Relaxed structures: AuCdSn8

Films of AuCdSn8 with (010) faces were cut to different thicknesses. Each has the bulk's composition, and bare surfaces. Indices refer to the conventional cell of the ordered crystal (C222). The in-plane lattice was held at the bulk's, and all atoms relaxed.

The (010) surface of AuCdSn8 (C222), 5.9 Å film, relaxed in PBEsol (VASP):
10
Lattice="6.5897 0 0 0 6.6128 0 0 0 16.1708" pbc="T T F"
Sn 1.004 1.119 6.634
Sn 4.402 2.291 6.639
Sn 2.188 4.322 6.639
Sn 5.585 5.494 6.634
Cd 3.295 0 8.085
Au 0 3.306 8.085
Sn 5.585 1.119 9.536
Sn 2.188 2.291 9.532
Sn 4.402 4.322 9.532
Sn 1.004 5.494 9.536

The (010) surface of AuCdSn8 (C222), 11.8 Å film, relaxed in PBEsol (VASP):
20
Lattice="6.5897 0 0 0 6.6128 0 0 0 22.0693" pbc="T T F"
Sn 0.876 1.257 6.661
Sn 4.544 2.417 6.651
Sn 2.046 4.196 6.651
Sn 5.714 5.356 6.661
Cd 3.295 0 7.769
Au 0 3.306 8.523
Sn 5.458 1.009 9.648
Sn 2.279 2.2 9.615
Sn 4.311 4.413 9.615
Sn 1.132 5.604 9.648
Sn 5.458 2.297 12.422
Sn 1.132 4.315 12.422
Sn 2.279 1.107 12.454
Sn 4.311 5.506 12.454
Au 0 0 13.546
Cd 3.295 3.306 14.3
Sn 4.544 0.889 15.419
Sn 0.876 2.05 15.408
Sn 5.714 4.563 15.408
Sn 2.046 5.724 15.419

The (010) surface of AuCdSn8 (C222), 17.7 Å film, relaxed in PBEsol (VASP):
30
Lattice="6.5897 0 0 0 6.6128 0 0 0 27.9677" pbc="T T F"
Sn 0.852 1.282 6.707
Sn 4.542 2.443 6.667
Sn 2.048 4.169 6.667
Sn 5.738 5.331 6.707
Cd 3.295 0 7.732
Au 0 3.306 8.587
Sn 5.432 0.989 9.665
Sn 2.291 2.189 9.661
Sn 4.299 4.423 9.661
Sn 1.158 5.624 9.665
Sn 2.161 0.999 12.443
Sn 4.428 5.614 12.443
Sn 5.565 2.212 12.452
Sn 1.025 4.401 12.452
Au 0 0 13.984
Cd 3.295 3.306 13.984
Sn 4.428 0.999 15.525
Sn 1.025 2.212 15.516
Sn 5.565 4.401 15.516
Sn 2.161 5.614 15.525
Sn 1.158 0.989 18.303
Sn 4.299 2.189 18.307
Sn 2.291 4.423 18.307
Sn 5.432 5.624 18.303
Au 0 3.306 19.381
Cd 3.295 0 20.236
Sn 5.738 1.282 21.26
Sn 2.048 2.443 21.301
Sn 4.542 4.169 21.301
Sn 0.852 5.331 21.26
